Relaxed structures: CaScTaIr2

The outermost plane of Ir on both faces of a (100) film of CaScTaIr2 was replaced by Cu, Ru or Rh. The film has 20 atoms in its cell. They relaxed, at the in-plane lattice that an earlier step gave it.

A (100) film of CaScTaIr2, about 9 Å thick, relaxed in PBEsol:
20
Lattice="10.9027 0 0 0 4.3363 0 0 0 19.5044" pbc="T T F"
Sc 2.534 0 6.319
Ir 9.522 2.168 6.641
Ta 8.236 0 6.691
Ir 1.156 2.168 6.729
Ca 5.606 2.168 6.769
Ir 4.169 0 8.396
Ta 2.746 2.168 8.549
Ca 0.043 0 8.679
Ir 6.751 0 8.668
Sc 8.298 2.168 8.809
Sc 2.847 0 10.696
Ir 1.299 2.168 10.836
Ca 5.495 2.168 10.825
Ta 8.197 0 10.955
Ir 9.62 2.168 11.109
Ca 0.155 0 12.736
Ir 6.608 0 12.775
Ta 2.784 2.168 12.813
Ir 4.071 0 12.863
Sc 7.986 2.168 13.186

A (100) film of CaScTaIr2, about 9 Å thick, relaxed in r2SCAN:
20
Lattice="10.9027 0 0 0 4.3363 0 0 0 19.5044" pbc="T T F"
Sc 2.546 0 6.262
Ir 9.515 2.168 6.606
Ta 8.224 0 6.66
Ir 1.158 2.168 6.679
Ca 5.609 2.168 6.703
Ir 4.17 0 8.373
Ta 2.737 2.168 8.515
Ca 0.045 0 8.665
Ir 6.751 0 8.66
Sc 8.307 2.168 8.804
Sc 2.856 0 10.701
Ir 1.3 2.168 10.845
Ca 5.496 2.168 10.839
Ta 8.188 0 10.989
Ir 9.621 2.168 11.132
Ca 0.158 0 12.802
Ir 6.609 0 12.826
Ta 2.773 2.168 12.844
Ir 4.063 0 12.899
Sc 7.997 2.168 13.243

A (100) film of CaScTaIr2, about 9 Å thick, with Cu for the outermost Ir, spin-polarized, relaxed in PBEsol:
20
Lattice="10.9027 0 0 0 4.3363 0 0 0 19.8657" pbc="T T F"
Sc 2.432 0 6.657
Cu 9.552 2.168 6.665
Ta 8.274 0 6.817
Ca 5.629 2.168 6.954
Cu 0.913 2.168 7.159
Ir 4.138 0 8.575
Ir 6.885 0 8.789
Ta 2.781 2.168 8.806
Sc 8.395 2.168 8.918
Ca 0.064 0 9.068
Ca 5.515 2.168 10.798
Sc 2.943 0 10.948
Ta 8.232 0 11.06
Ir 1.433 2.168 11.076
Ir 9.59 2.168 11.291
Cu 6.364 0 12.706
Ca 0.177 0 12.912
Ta 2.822 2.168 13.049
Cu 4.1 0 13.201
Sc 7.883 2.168 13.209

A (100) film of CaScTaIr2, about 9 Å thick, with Cu for the outermost Ir, spin-polarized, relaxed in r2SCAN (doubtful):
20
Lattice="10.9027 0 0 0 4.3363 0 0 0 19.8657" pbc="T T F"
Sc 2.381 0 6.61
Cu 9.551 2.168 6.601
Ta 8.275 0 6.763
Ca 5.64 2.168 6.883
Cu 0.874 2.168 7.161
Ir 4.133 0 8.533
Ir 6.917 0 8.779
Ta 2.785 2.168 8.78
Sc 8.425 2.168 8.904
Ca 0.079 0 9.108
Ca 5.531 2.168 10.758
Sc 2.974 0 10.962
Ta 8.237 0 11.086
Ir 1.466 2.168 11.087
Ir 9.585 2.168 11.333
Cu 6.326 0 12.704
Ca 0.188 0 12.983
Ta 2.824 2.168 13.103
Cu 4.099 0 13.264
Sc 7.833 2.168 13.256

A (100) film of CaScTaIr2, about 9 Å thick, with Ru for the outermost Ir, relaxed in PBEsol:
20
Lattice="10.9027 0 0 0 4.3363 0 0 0 19.8657" pbc="T T F"
Sc 2.439 0 6.532
Ru 9.51 2.168 6.742
Ta 8.274 0 6.91
Ca 5.609 2.168 6.94
Ru 1.139 2.168 7.007
Ir 4.192 0 8.557
Ta 2.733 2.168 8.724
Ca 0.055 0 8.928
Ir 6.759 0 8.858
Sc 8.352 2.168 8.974
Sc 2.9 0 10.891
Ca 5.506 2.168 10.938
Ir 1.308 2.168 11.008
Ta 8.184 0 11.142
Ir 9.644 2.168 11.309
Ca 0.158 0 12.926
Ru 6.59 0 12.858
Ta 2.823 2.168 12.955
Ru 4.059 0 13.124
Sc 7.89 2.168 13.334

A (100) film of CaScTaIr2, about 9 Å thick, with Ru for the outermost Ir, relaxed in r2SCAN:
20
Lattice="10.9027 0 0 0 4.3363 0 0 0 19.8657" pbc="T T F"
Sc 2.452 0 6.457
Ru 9.486 2.168 6.693
Ta 8.247 0 6.897
Ru 1.138 2.168 6.947
Ca 5.611 2.168 6.875
Ir 4.2 0 8.521
Ta 2.729 2.168 8.675
Ca 0.069 0 8.903
Ir 6.763 0 8.87
Sc 8.366 2.168 8.983
Sc 2.915 0 10.883
Ir 1.312 2.168 10.996
Ca 5.52 2.168 10.963
Ta 8.18 0 11.19
Ir 9.652 2.168 11.345
Ru 6.589 0 12.919
Ca 0.16 0 12.991
Ta 2.796 2.168 12.969
Ru 4.035 0 13.173
Sc 7.903 2.168 13.409

A (100) film of CaScTaIr2, about 9 Å thick, with Rh for the outermost Ir, spin-polarized, relaxed in PBEsol:
20
Lattice="10.9027 0 0 0 4.3363 0 0 0 19.8657" pbc="T T F"
Sc 2.526 0 6.523
Rh 9.514 2.168 6.814
Ta 8.24 0 6.887
Rh 1.175 2.168 6.922
Ca 5.604 2.168 6.936
Ir 4.158 0 8.576
Ta 2.742 2.168 8.744
Ir 6.749 0 8.837
Ca 0.046 0 8.904
Sc 8.308 2.168 8.973
Sc 2.857 0 10.892
Ir 1.298 2.168 11.029
Ca 5.497 2.168 10.961
Ta 8.194 0 11.121
Ir 9.609 2.168 11.289
Ca 0.153 0 12.93
Rh 6.626 0 12.944
Ta 2.789 2.168 12.979
Rh 4.063 0 13.052
Sc 7.977 2.168 13.343

A (100) film of CaScTaIr2, about 9 Å thick, with Rh for the outermost Ir, spin-polarized, relaxed in r2SCAN (doubtful):
20
Lattice="10.9027 0 0 0 4.3363 0 0 0 19.8657" pbc="T T F"
Sc 2.529 0 6.458
Rh 9.504 2.168 6.756
Ta 8.221 0 6.858
Rh 1.171 2.168 6.873
Ca 5.607 2.168 6.869
Ir 4.163 0 8.546
Ta 2.739 2.168 8.707
Ir 6.757 0 8.84
Ca 0.053 0 8.891
Sc 8.319 2.168 8.971
Sc 2.867 0 10.895
Ir 1.306 2.168 11.026
Ca 5.505 2.168 10.975
Ta 8.19 0 11.159
Ir 9.614 2.168 11.32
Ca 0.155 0 12.996
Rh 6.622 0 12.993
Ta 2.769 2.168 13.008
Rh 4.052 0 13.11
Sc 7.981 2.168 13.408
